LuInF4 (C2/c)

LuInF4 was built from ScInF4 (C2/c) by replacing Sc by Lu.

Structure relaxed by r2SCAN in our DFT code. Also run on that structure: the hybrid HSE06 (VASP). Relaxed separately: PBEsol (our DFT code) and the machine-learned potential PET-MAD-S 1.6.

Computing times, on virtual CPUs of a shared Intel Xeon server
Method | k-points | One run
r2SCAN (our DFT code) | 6×6×5 | 2 min on 1 CPU
PBEsol (our DFT code) | 6×6×5 | 1.8 min on 1 CPU
mBEEF (VASP) | 6×6×5 | not given
r2SCAN+SOC (our DFT code) | 6×6×5 | 2.4 min on 4 CPUs
DD-RSH-CAM (our DFT code) | 3×3×3 | 4.4 min on 1 CPU
HSE06 (VASP) | 3×3×3 | not given
PET-MAD-S 1.6 | n/a | under 1 s on 1 CPU
One run is the wall time to compute the 12-atom cell from scratch, at fixed geometry with those k-points, plus any analysis of its bands, orbitals and charges, which differs between methods. One run of DD-RSH-CAM (our DFT code) leaves out the run for its permittivity.

The crystal is monoclinic (C2/c). Its primitive cell in extended XYZ format, in Å:
12
Lattice="6.786 -2.7207 -0.1146 6.786 2.7207 -0.1146 -1.6056 0 5.7979" pbc="T T T"
F 0.663 0.489 2.597
F 11.304 -0.489 2.972
F 12.107 0.489 0.073
F -0.14 -0.489 5.496
F 9.308 -0.305 0.86
F 2.658 0.305 4.709
F 3.461 -0.305 1.81
F 8.505 0.305 3.759
Lu 2.59 1.36 2.842
Lu 3.393 -1.36 -0.057
In 5.582 -1.421 4.234
In 6.385 1.421 1.335

Lu has 6 F at 2.13 to 2.15 Å; In has 4 F at 2.38 to 2.69 Å.

At 0 K, r2SCAN finds no imaginary vibration at the zone centre.

Property | r2SCAN | HSE06 | PBEsol | PET-MAD-S 1.6
Band gap (eV) | 2.89 | 3.41 | 2.59 | n/a
Formation energy (eV/atom) | −3.480 | n/a | −3.192 | −3.508
Volume per atom (Å³) | 17.76 | n/a | 17.91 | 17.91
Mean static permittivity | 17.5 | n/a | 16.5 | n/a
Bulk modulus (GPa) | n/a | n/a | 17 | 16
Harmonic-mean electron mass (m_e) | 0.536 | n/a | 0.526 | n/a

In r2SCAN the gap is indirect; the valence edge is mainly In s. The hybrid DD-RSH-CAM in our DFT code disagrees on the band gap, giving 4.74 eV.